Relaxed structures: Sb2Te3

Biaxial strain was applied to Sb2Te3 in the (100) plane. Positive strain is tensile. The atoms and the rest of the lattice relaxed, so that the only stress is the imposed one.

Sb2Te3 (Pnma), +1% biaxial strain in the (100) plane, relaxed in PBE+D3(BJ) (VASP):
{"group": "Pnma", "cell": {"a": 12.352, "b": 4.259, "c": 12.139}, "sites": [["Sb", "4c", 0.0145, 0.25, 0.3302], ["Sb", "4c", 0.1485, 0.75, 0.0429], ["Te", "4c", 0.0628, 0.25, 0.8628], ["Te", "4c", 0.1309, 0.75, 0.4476], ["Te", "4c", 0.2188, 0.25, 0.2007]]}

Sb2Te3 (Pnma), +2% biaxial strain in the (100) plane, relaxed in PBE+D3(BJ) (VASP):
{"group": "Pnma", "cell": {"a": 12.233, "b": 4.301, "c": 12.26}, "sites": [["Sb", "4c", 0.0143, 0.25, 0.3291], ["Sb", "4c", 0.149, 0.75, 0.0422], ["Te", "4c", 0.0641, 0.25, 0.8644], ["Te", "4c", 0.1296, 0.75, 0.4452], ["Te", "4c", 0.2187, 0.25, 0.1986]]}

Sb2Te3 (Pnma), +3% biaxial strain in the (100) plane, relaxed in PBE+D3(BJ) (VASP):
{"group": "Pnma", "cell": {"a": 12.119, "b": 4.343, "c": 12.38}, "sites": [["Sb", "4c", 0.0149, 0.25, 0.3272], ["Sb", "4c", 0.1497, 0.75, 0.0411], ["Te", "4c", 0.0652, 0.25, 0.8663], ["Te", "4c", 0.1282, 0.75, 0.4427], ["Te", "4c", 0.2189, 0.25, 0.1961]]}

Sb2Te3 (Pnma), +3% biaxial strain in the (100) plane, other dimensions held, relaxed in PBE+D3(BJ) (VASP):
{"group": "Pnma", "cell": {"a": 12.489, "b": 4.343, "c": 12.38}, "sites": [["Sb", "4c", 0.0207, 0.25, 0.3282], ["Sb", "4c", 0.1454, 0.75, 0.041], ["Te", "4c", 0.0624, 0.25, 0.865], ["Te", "4c", 0.129, 0.75, 0.4458], ["Te", "4c", 0.2165, 0.25, 0.1951]]}
